Relaxed structures: Na3H6VO7

In Na3H6VO7, every V atom was replaced by P, As, Nb or Ta. Each began in the structure of Na3H6VO7, and the atoms and the lattice relaxed within its symmetry.

Na3H6NbO7 (R3), held on the lattice of Na3H6VO7, relaxed in PBE (VASP):
{"group": "R3", "cell": {"a": 8.597, "c": 7.838}, "sites": [["H", "9b", 0.0067, 0.6677, 0.5928], ["H", "9b", 0.0391, 0.8272, 0.7144], ["Na", "9b", 0.0196, 0.2296, 0.4142], ["Nb", "3a", 0, 0, 0.9988], ["O", "3a", 0, 0, 0.2329], ["O", "9b", 0.093, 0.2311, 0.9073], ["O", "9b", 0.1225, 0.6906, 0.2723]]}
